Relaxed structures: MgRuO4

In MgRuO4, every Ru atom was replaced by Fe or Os. Each began in the structure of MgRuO4, and the atoms and the lattice relaxed within its symmetry.

MgRuO4 (Pnc2), relaxed in TM (VASP):
{"group": "Pnc2", "cell": {"a": 5.065, "b": 4.473, "c": 5.579}, "sites": [["Mg", "2a", 0, 0, 0.0017], ["O", "4c", 0.1907, 0.2177, 0.2821], ["O", "4c", 0.3445, 0.7452, 0.5439], ["Ru", "2b", 0.5, 0, 0.3081]]}

MgFeO4 (Pnc2), spin-polarized, relaxed in PBEsol (our DFT code):
{"group": "Pnc2", "cell": {"a": 4.83, "b": 4.439, "c": 5.497}, "sites": [["Fe", "2b", 0.5, 0, 0.3368], ["Mg", "2a", 0, 0, 0.9828], ["O", "4c", 0.1902, 0.1862, 0.2794], ["O", "4c", 0.3574, 0.7487, 0.0417]]}

MgFeO4 (Pnc2), spin-polarized, relaxed in TM (VASP):
{"group": "Pnc2", "cell": {"a": 4.814, "b": 4.489, "c": 5.485}, "sites": [["Fe", "2b", 0.5, 0, 0.3321], ["Mg", "2a", 0, 0, 0.979], ["O", "4c", 0.1734, 0.18, 0.2808], ["O", "4c", 0.3585, 0.7496, 0.5446]]}

MgFeO4 (Pnc2), spin-polarized, relaxed in HSE06 (our DFT code):
{"group": "Pnc2", "cell": {"a": 4.777, "b": 4.519, "c": 5.526}, "sites": [["Fe", "2b", 0.5, 0, 0.3388], ["Mg", "2a", 0, 0, 0.9752], ["O", "4c", 0.1649, 0.1672, 0.2846], ["O", "4c", 0.3676, 0.7492, 0.0393]]}

MgOsO4 (Pnc2), relaxed in PBEsol (our DFT code):
{"group": "Pnc2", "cell": {"a": 5.096, "b": 4.516, "c": 5.534}, "sites": [["Mg", "2a", 0, 0, 0.9993], ["O", "4c", 0.1911, 0.2118, 0.2858], ["O", "4c", 0.3519, 0.7437, 0.5437], ["Os", "2b", 0.5, 0, 0.3033]]}

MgOsO4 (Pnc2), relaxed in TM (VASP):
{"group": "Pnc2", "cell": {"a": 5.086, "b": 4.511, "c": 5.589}, "sites": [["Mg", "2a", 0, 0, 0.0012], ["O", "4c", 0.1895, 0.2168, 0.2839], ["O", "4c", 0.3458, 0.7437, 0.5441], ["Os", "2b", 0.5, 0, 0.3045]]}

MgOsO4 (Pnc2), relaxed in HSE06 (our DFT code):
{"group": "Pnc2", "cell": {"a": 4.901, "b": 4.631, "c": 5.649}, "sites": [["Mg", "2a", 0, 0, 0.9833], ["O", "4c", 0.2025, 0.2069, 0.2726], ["O", "4c", 0.3398, 0.742, 0.5503], ["Os", "2b", 0.5, 0, 0.3326]]}

MgFeO4 (Pnc2), held on the lattice of MgRuO4, spin-polarized, relaxed in r2SCAN (our DFT code):
{"group": "Pnc2", "cell": {"a": 5.03, "b": 4.495, "c": 5.567}, "sites": [["Fe", "2b", 0.5, 0, 0.3352], ["Mg", "2a", 0, 0, 0.9859], ["O", "4c", 0.1812, 0.1771, 0.2836], ["O", "4c", 0.3658, 0.7493, 0.5367]]}

MgFeO4 (Pnc2), held on the lattice of MgRuO4, spin-polarized, relaxed in PBEsol (our DFT code):
{"group": "Pnc2", "cell": {"a": 5.082, "b": 4.479, "c": 5.512}, "sites": [["Fe", "2b", 0.5, 0, 0.3353], ["Mg", "2a", 0, 0, 0.9895], ["O", "4c", 0.201, 0.1861, 0.2817], ["O", "4c", 0.361, 0.7492, 0.5367]]}

MgFeO4 (Pnc2), held on the lattice of MgRuO4, spin-polarized, relaxed in TM (VASP):
{"group": "Pnc2", "cell": {"a": 5.064, "b": 4.473, "c": 5.58}, "sites": [["Fe", "2b", 0.5, 0, 0.3319], ["Mg", "2a", 0, 0, 0.9882], ["O", "4c", 0.1835, 0.1831, 0.2824], ["O", "4c", 0.362, 0.7479, 0.5385]]}

MgFeO4 (Pnc2), held on the lattice of MgRuO4, spin-polarized, relaxed in HSE06 (our DFT code) (doubtful: it relaxed to a cell whose proportions differ from the given one's by over 8%):
{"group": "Pnc2", "cell": {"a": 4.816, "b": 4.605, "c": 5.761}, "sites": [["Fe", "2b", 0.5, 0, 0.3463], ["Mg", "2a", 0, 0, 0.9817], ["O", "4c", 0.1659, 0.1654, 0.2862], ["O", "4c", 0.3707, 0.7485, 0.0307]]}
